Relaxed structures: AcZnPO

In AcZnPO, one P atom in 8 was replaced by Si or S. All runs used one cell of 32 atoms, in which the atoms and the lattice relaxed.

AcZnPO (P4/nmm), relaxed in r2SCAN (our DFT code):
{"group": "P4/nmm", "origin": 2, "cell": {"a": 4.116, "c": 9.183}, "sites": [["Ac", "2c", 0.25, 0.25, 0.3556], ["O", "2b", 0.25, 0.75, 0.5], ["P", "2c", 0.25, 0.25, 0.8467], ["Zn", "2a", 0.25, 0.75, 0]]}

AcZnPO (P4/nmm), relaxed in BEEF-vdW (VASP):
{"group": "P4/nmm", "origin": 2, "cell": {"a": 4.152, "c": 9.208}, "sites": [["Ac", "2c", 0.25, 0.25, 0.3559], ["O", "2b", 0.25, 0.75, 0.5], ["P", "2c", 0.25, 0.25, 0.8434], ["Zn", "2a", 0.25, 0.75, 0]]}

AcZnPO (P4/nmm), relaxed in r2SCAN+D3(BJ)-ATM (our DFT code):
{"group": "P4/nmm", "origin": 2, "cell": {"a": 4.095, "c": 9.086}, "sites": [["Ac", "2c", 0.25, 0.25, 0.3541], ["O", "2b", 0.25, 0.75, 0.5], ["P", "2c", 0.25, 0.25, 0.8457], ["Zn", "2a", 0.25, 0.75, 0]]}

Si substituting for P in AcZnPO (P4/nmm), 1 in 8, relaxed in r2SCAN (our DFT code):
{"group": "I4mm", "cell": {"a": 8.222, "c": 18.526}, "sites": [["Ac", "2a", 0, 0, 0.1793], ["Ac", "2a", 0, 0, 0.6772], ["Ac", "4b", 0, 0.5, 0.1775], ["Ac", "8c", 0.2494, 0.2494, 0.8212], ["O", "8d", 0, 0.2496, 0.7491], ["O", "8d", 0, 0.2516, 0.2499], ["P", "2a", 0, 0, 0.9241], ["P", "4b", 0, 0.5, 0.4252], ["P", "8c", 0.2483, 0.2483, 0.0775], ["Si", "2a", 0, 0, 0.4203], ["Zn", "8d", 0, 0.2451, 0.5003], ["Zn", "8d", 0, 0.2507, 0.0005]]}

Si substituting for P in AcZnPO (P4/nmm), 1 in 8, relaxed in PBEsol (our DFT code):
{"group": "I4mm", "cell": {"a": 8.141, "c": 18.177}, "sites": [["Ac", "2a", 0, 0, 0.1785], ["Ac", "2a", 0, 0, 0.6758], ["Ac", "4b", 0, 0.5, 0.1764], ["Ac", "8c", 0.2492, 0.2492, 0.8223], ["O", "8d", 0, 0.2495, 0.7489], ["O", "8d", 0, 0.2517, 0.2501], ["P", "2a", 0, 0, 0.9223], ["P", "4b", 0, 0.5, 0.4234], ["P", "8c", 0.2482, 0.2482, 0.0793], ["Si", "2a", 0, 0, 0.4184], ["Zn", "8d", 0, 0.2458, 0.5002], ["Zn", "8d", 0, 0.2507, 0.0005]]}

Si substituting for P in AcZnPO (P4/nmm), 1 in 8, relaxed in BEEF-vdW (VASP):
{"group": "I4mm", "cell": {"a": 8.297, "c": 18.568}, "sites": [["Ac", "2a", 0, 0, 0.1795], ["Ac", "2a", 0, 0, 0.6774], ["Ac", "4b", 0, 0.5, 0.1777], ["Ac", "8c", 0.2495, 0.2495, 0.8211], ["O", "8d", 0, 0.2496, 0.7491], ["O", "8d", 0, 0.2515, 0.25], ["P", "2a", 0, 0, 0.9225], ["P", "4b", 0, 0.5, 0.4234], ["P", "8c", 0.2482, 0.2482, 0.0791], ["Si", "2a", 0, 0, 0.4185], ["Zn", "8d", 0, 0.2454, 0.5001], ["Zn", "8d", 0, 0.2507, 0.0005]]}

Si substituting for P in AcZnPO (P4/nmm), 1 in 8, relaxed in r2SCAN+D3(BJ)-ATM (our DFT code):
{"group": "I4mm", "cell": {"a": 8.179, "c": 18.327}, "sites": [["Ac", "2a", 0, 0, 0.1787], ["Ac", "2a", 0, 0, 0.6764], ["Ac", "4b", 0, 0.5, 0.1767], ["Ac", "8c", 0.2493, 0.2493, 0.8221], ["O", "8d", 0, 0.2495, 0.749], ["O", "8d", 0, 0.2516, 0.25], ["P", "2a", 0, 0, 0.9235], ["P", "4b", 0, 0.5, 0.4246], ["P", "8c", 0.2483, 0.2483, 0.078], ["Si", "2a", 0, 0, 0.4198], ["Zn", "8d", 0, 0.2452, 0.5002], ["Zn", "8d", 0, 0.2507, 0.0005]]}

S substituting for P in AcZnPO (P4/nmm), 1 in 8, relaxed in r2SCAN (our DFT code):
{"group": "I4mm", "cell": {"a": 8.308, "c": 18.022}, "sites": [["Ac", "2a", 0, 0, 0.177], ["Ac", "2a", 0, 0, 0.6766], ["Ac", "4b", 0, 0.5, 0.1781], ["Ac", "8c", 0.249, 0.249, 0.8228], ["O", "8d", 0, 0.2491, 0.2505], ["O", "8d", 0, 0.2497, 0.7499], ["P", "2a", 0, 0, 0.9215], ["P", "4b", 0, 0.5, 0.4221], ["P", "8c", 0.2492, 0.2492, 0.5746], ["S", "2a", 0, 0, 0.426], ["Zn", "8d", 0, 0.2465, 0.998], ["Zn", "8d", 0, 0.2639, 0.5038]]}

S substituting for P in AcZnPO (P4/nmm), 1 in 8, relaxed in PBEsol (our DFT code):
{"group": "I4mm", "cell": {"a": 8.226, "c": 17.688}, "sites": [["Ac", "2a", 0, 0, 0.1757], ["Ac", "2a", 0, 0, 0.6756], ["Ac", "4b", 0, 0.5, 0.177], ["Ac", "8c", 0.2491, 0.2491, 0.8239], ["O", "8d", 0, 0.249, 0.2504], ["O", "8d", 0, 0.2497, 0.75], ["P", "2a", 0, 0, 0.9198], ["P", "4b", 0, 0.5, 0.4203], ["P", "8c", 0.2491, 0.2491, 0.5765], ["S", "2a", 0, 0, 0.4249], ["Zn", "8d", 0, 0.2469, 0.9983], ["Zn", "8d", 0, 0.2627, 0.5033]]}

S substituting for P in AcZnPO (P4/nmm), 1 in 8, relaxed in BEEF-vdW (VASP):
{"group": "I4mm", "cell": {"a": 8.39, "c": 18.064}, "sites": [["Ac", "2a", 0, 0, 0.1772], ["Ac", "2a", 0, 0, 0.677], ["Ac", "4b", 0, 0.5, 0.1784], ["Ac", "8c", 0.2491, 0.2491, 0.8227], ["O", "8d", 0, 0.2492, 0.2503], ["O", "8d", 0, 0.2498, 0.75], ["P", "2a", 0, 0, 0.9197], ["P", "4b", 0, 0.5, 0.4206], ["P", "8c", 0.2492, 0.2492, 0.5763], ["S", "2a", 0, 0, 0.4231], ["Zn", "8d", 0, 0.2463, 0.9979], ["Zn", "8d", 0, 0.2645, 0.5042]]}

S substituting for P in AcZnPO (P4/nmm), 1 in 8, relaxed in r2SCAN+D3(BJ)-ATM (our DFT code):
{"group": "I4mm", "cell": {"a": 8.268, "c": 17.819}, "sites": [["Ac", "2a", 0, 0, 0.1759], ["Ac", "2a", 0, 0, 0.6758], ["Ac", "4b", 0, 0.5, 0.1772], ["Ac", "8c", 0.2492, 0.2492, 0.8236], ["O", "8d", 0, 0.249, 0.2503], ["O", "8d", 0, 0.2498, 0.75], ["P", "2a", 0, 0, 0.9212], ["P", "4b", 0, 0.5, 0.4217], ["P", "8c", 0.2491, 0.2491, 0.5752], ["S", "2a", 0, 0, 0.4255], ["Zn", "8d", 0, 0.2467, 0.9982], ["Zn", "8d", 0, 0.2633, 0.5037]]}

S substituting for P in AcZnPO (P4/nmm), 1 in 8, relaxed in HSE06 (our DFT code):
{"group": "I4mm", "cell": {"a": 8.293, "c": 18.128}, "sites": [["Ac", "2a", 0, 0, 0.1777], ["Ac", "2a", 0, 0, 0.6775], ["Ac", "4b", 0, 0.5, 0.1788], ["Ac", "8c", 0.249, 0.249, 0.8217], ["O", "8d", 0, 0.249, 0.2504], ["O", "8d", 0, 0.2496, 0.7498], ["P", "2a", 0, 0, 0.9213], ["P", "4b", 0, 0.5, 0.4209], ["P", "8c", 0.2491, 0.2491, 0.5758], ["S", "2a", 0, 0, 0.4265], ["Zn", "8d", 0, 0.2478, 0.9984], ["Zn", "8d", 0, 0.2634, 0.5032]]}
